Relaxed structures: HfSSe

A uniaxial stress strained HfSSe along [11-20]. Positive strain is tensile. The atoms and the rest of the lattice relaxed, so that the only stress is the imposed one.

HfSSe (P3m1), -1% uniaxial strain along [11-20], relaxed in PBE+D3(BJ) (GPAW):
{"group": "Cm", "cell": {"a": 6.351, "b": 3.623, "c": 5.922, "beta": 90.2}, "sites": [["Hf", "2a", 0.1669, 0.5, 0.0126], ["S", "2a", 0.4998, 0.5, 0.2517], ["Se", "2a", 0.3334, 0, 0.7357]]}

HfSSe (P3m1), +1% uniaxial strain along [11-20], relaxed in PBE+D3(BJ) (GPAW):
{"group": "Cm", "cell": {"a": 6.327, "b": 3.697, "c": 5.903, "beta": 90.21}, "sites": [["Hf", "2a", 0.3335, 0, 0.0128], ["S", "2a", 0.4998, 0.5, 0.2502], ["Se", "2a", 0.1667, 0.5, 0.737]]}

HfSSe (P3m1), +2% uniaxial strain along [11-20], relaxed in PBE+D3(BJ) (GPAW):
{"group": "Cm", "cell": {"a": 6.314, "b": 3.733, "c": 5.892, "beta": 90.42}, "sites": [["Hf", "2a", 0.3337, 0, 0.0129], ["S", "2a", 0.4997, 0.5, 0.2494], ["Se", "2a", 0.1666, 0.5, 0.7376]]}

HfSSe (P3m1), +2% uniaxial strain along [11-20], other dimensions held, relaxed in PBE+D3(BJ) (GPAW):
{"group": "Cm", "cell": {"a": 6.339, "b": 3.733, "c": 5.913, "beta": 90.0}, "sites": [["Hf", "2a", 0.3336, 0, 0.9871], ["S", "2a", 0.4984, 0.5, 0.7518], ["Se", "2a", 0.168, 0.5, 0.2611]]}
